Crystal record: TiPtGe (Pnma)

TiPtGe was built from TiNiGe (Pnma) by replacing Ni by Pt.

VASP relaxed the cell in r2SCAN, with PBE PAW potentials (Ti_sv, Ge_d, Pt), a 500 eV cutoff, Gaussian smearing of 0.1 eV. A copy was also relaxed with PBEsol (VASP).

Computing times, on virtual CPUs of a shared Intel Xeon server
Method | k-points | One run
r2SCAN (VASP) | 5×8×4 | 2.3 min on 12 CPUs
PBEsol (VASP) | 5×8×4 | 3.8 min on 2 CPUs
MS2 (VASP) | 5×8×4 | 8.3 min on 2 CPUs
One run is the wall time to compute the 12-atom cell from scratch, at fixed geometry with those k-points, plus any analysis of its bands, orbitals and charges, which differs between methods.

The thermal expansion is from quasi-harmonic theory to first order, for the perfect crystal. Against 74 measured crystals, r2SCAN's mean coefficient was typically 10% off, and one time in ten 30% or more. PBEsol's was no worse, at 9% and 21%. The phonons were computed in supercells, with k-meshes of their own and a smearing of 0.3 eV. The learned potential's expansion is only a rough guide: typically 10% off PBEsol's, and at times a third or more. A metal's electrons add a small part, which the learned potential leaves out. The heat capacity is that of harmonic phonons and any free electrons at the static lattice, with the work of expansion. Against 65 measured crystals, the heat capacity in r2SCAN or PBEsol was typically 1.5% off, and one time in ten 5% or more.

Orthorhombic, Pnma (No. 62), with a = 6.409 Å, b = 3.882 Å, c = 7.519 Å
Ti 4c (0.031, 1/4, 0.818)
Pt 4c (0.146, 1/4, 0.435)
Ge 4c (0.245, 1/4, 0.121)

Property | r2SCAN | PBEsol
Formation energy (eV/atom) | −0.855 | −0.851
Volume per atom (Å³) | 15.59 | 15.31
Mean linear thermal expansion coefficient at 300 K (10⁻⁶/K) | 9.59 | 9.16
Heat capacity at constant pressure at 300 K (J/(K·mol of atoms)) | 24.0 | 23.9

It has no band gap in r2SCAN, and the states at the Fermi level are mainly Ti d.

The measured lattice constant b is 3.89081 Å (Ackerbauer et al., 2012), while r2SCAN gives 3.882 Å. The measured lattice constant a is 6.38134 Å (Ackerbauer et al., 2012), while r2SCAN gives 6.409 Å. The measured lattice constant c is 7.5034 Å (Ackerbauer et al., 2012), while r2SCAN gives 7.519 Å. The measured volume per atom is 15.52 Å³ (Ackerbauer et al., 2012), while r2SCAN gives 15.59 Å³.

At 0 K, r2SCAN finds no imaginary vibration at the zone centre.